Relaxed structures: TiPdNiAl

One point defect at a time was put into TiPdNiAl: Ti vacancy; Ni vacancy; Ti-on-Ni antisite. The perfect cell has 32 atoms. Its lattice was held, and the atoms relaxed.

TiPdNiAl (F-43m), relaxed in mBEEF (VASP):
{"group": "F-43m", "cell": {"a": 6.022}, "sites": [["Al", "4b", 0, 0, 0.5], ["Ni", "4d", 0.25, 0.25, 0.75], ["Pd", "4c", 0.25, 0.25, 0.25], ["Ti", "4a", 0, 0, 0]]}

A neutral Ti vacancy in TiPdNiAl (F-43m), 32-atom cell, relaxed in r2SCAN (our DFT code):
{"group": "F-43m", "cell": {"a": 12.091}, "sites": [["Al", "4c", 0.25, 0.25, 0.25], ["Al", "4d", 0.25, 0.25, 0.75], ["Al", "24f", 0, 0, 0.2532], ["Ni", "16e", 0.1237, 0.1237, 0.6237], ["Ni", "16e", 0.1343, 0.1343, 0.1343], ["Pd", "16e", 0.0868, 0.0868, 0.9132], ["Pd", "16e", 0.1255, 0.1255, 0.3745], ["Ti", "4b", 0, 0, 0.5], ["Ti", "24g", 0.0146, 0.25, 0.75]]}

A neutral Ti vacancy in TiPdNiAl (F-43m), 32-atom cell, relaxed in PBEsol (our DFT code):
{"group": "F-43m", "cell": {"a": 12.04}, "sites": [["Al", "4c", 0.25, 0.25, 0.25], ["Al", "4d", 0.25, 0.25, 0.75], ["Al", "24f", 0, 0, 0.2535], ["Ni", "16e", 0.1235, 0.1235, 0.6235], ["Ni", "16e", 0.1341, 0.1341, 0.1341], ["Pd", "16e", 0.0865, 0.0865, 0.9135], ["Pd", "16e", 0.1256, 0.1256, 0.3744], ["Ti", "4b", 0, 0, 0.5], ["Ti", "24g", 0.0148, 0.25, 0.75]]}

A neutral Ti vacancy in TiPdNiAl (F-43m), 32-atom cell, relaxed in mBEEF (VASP):
{"group": "F-43m", "cell": {"a": 12.045}, "sites": [["Al", "4c", 0.25, 0.25, 0.25], ["Al", "4d", 0.25, 0.25, 0.75], ["Al", "24f", 0, 0, 0.253], ["Ni", "16e", 0.1234, 0.1234, 0.6234], ["Ni", "16e", 0.1337, 0.1337, 0.1337], ["Pd", "16e", 0.0879, 0.0879, 0.9121], ["Pd", "16e", 0.1258, 0.1258, 0.3742], ["Ti", "4b", 0, 0, 0.5], ["Ti", "24g", 0.0144, 0.25, 0.75]]}

A neutral Ni vacancy in TiPdNiAl (F-43m), 32-atom cell, relaxed in r2SCAN (our DFT code):
{"group": "F-43m", "cell": {"a": 12.091}, "sites": [["Al", "16e", 0.1242, 0.1242, 0.8758], ["Al", "16e", 0.1246, 0.1246, 0.3754], ["Ni", "4c", 0.25, 0.25, 0.25], ["Ni", "24f", 0, 0, 0.2519], ["Pd", "4a", 0, 0, 0], ["Pd", "4b", 0, 0, 0.5], ["Pd", "24g", 0.0004, 0.25, 0.25], ["Ti", "16e", 0.1248, 0.1248, 0.1248], ["Ti", "16e", 0.1266, 0.1266, 0.6266]]}

A neutral Ni vacancy in TiPdNiAl (F-43m), 32-atom cell, relaxed in PBEsol (our DFT code):
{"group": "F-43m", "cell": {"a": 12.04}, "sites": [["Al", "16e", 0.1245, 0.1245, 0.3755], ["Al", "16e", 0.1249, 0.1249, 0.8751], ["Ni", "4c", 0.25, 0.25, 0.25], ["Ni", "24f", 0, 0, 0.2517], ["Pd", "4a", 0, 0, 0], ["Pd", "4b", 0, 0, 0.5], ["Pd", "24g", 0.0011, 0.25, 0.25], ["Ti", "16e", 0.1246, 0.1246, 0.1246], ["Ti", "16e", 0.1267, 0.1267, 0.6267]]}

A neutral Ni vacancy in TiPdNiAl (F-43m), 32-atom cell, relaxed in mBEEF (VASP):
{"group": "F-43m", "cell": {"a": 12.045}, "sites": [["Al", "16e", 0.1239, 0.1239, 0.8761], ["Al", "16e", 0.1243, 0.1243, 0.3757], ["Ni", "4c", 0.25, 0.25, 0.25], ["Ni", "24f", 0, 0, 0.2512], ["Pd", "4a", 0, 0, 0], ["Pd", "4b", 0, 0, 0.5], ["Pd", "24g", 0.0005, 0.25, 0.25], ["Ti", "16e", 0.1249, 0.1249, 0.1249], ["Ti", "16e", 0.1271, 0.1271, 0.6271]]}

A neutral Ti-on-Ni antisite in TiPdNiAl (F-43m), 32-atom cell, spin-polarized, relaxed in r2SCAN (our DFT code):
{"group": "F-43m", "cell": {"a": 12.091}, "sites": [["Al", "16e", 0.1206, 0.1206, 0.8794], ["Al", "16e", 0.1259, 0.1259, 0.3741], ["Ni", "4c", 0.25, 0.25, 0.25], ["Ni", "24f", 0, 0, 0.2494], ["Pd", "4a", 0, 0, 0], ["Pd", "4b", 0, 0, 0.5], ["Pd", "24g", 0.0022, 0.25, 0.75], ["Ti", "4d", 0.25, 0.25, 0.75], ["Ti", "16e", 0.1219, 0.1219, 0.6219], ["Ti", "16e", 0.1258, 0.1258, 0.1258]]}

A neutral Ti-on-Ni antisite in TiPdNiAl (F-43m), 32-atom cell, spin-polarized, relaxed in PBEsol (our DFT code):
{"group": "F-43m", "cell": {"a": 12.04}, "sites": [["Al", "16e", 0.1215, 0.1215, 0.8785], ["Al", "16e", 0.1254, 0.1254, 0.3746], ["Ni", "4c", 0.25, 0.25, 0.25], ["Ni", "24f", 0, 0, 0.2486], ["Pd", "4a", 0, 0, 0], ["Pd", "4b", 0, 0, 0.5], ["Pd", "24g", 0.001, 0.25, 0.75], ["Ti", "4d", 0.25, 0.25, 0.75], ["Ti", "16e", 0.123, 0.123, 0.623], ["Ti", "16e", 0.1256, 0.1256, 0.1256]]}

A neutral Ti-on-Ni antisite in TiPdNiAl (F-43m), 32-atom cell, spin-polarized, relaxed in mBEEF (VASP):
{"group": "F-43m", "cell": {"a": 12.045}, "sites": [["Al", "16e", 0.1203, 0.1203, 0.8797], ["Al", "16e", 0.1258, 0.1258, 0.3742], ["Ni", "4c", 0.25, 0.25, 0.25], ["Ni", "24f", 0, 0, 0.2497], ["Pd", "4a", 0, 0, 0], ["Pd", "4b", 0, 0, 0.5], ["Pd", "24g", 0.0021, 0.25, 0.75], ["Ti", "4d", 0.25, 0.25, 0.75], ["Ti", "16e", 0.122, 0.122, 0.622], ["Ti", "16e", 0.1258, 0.1258, 0.1258]]}
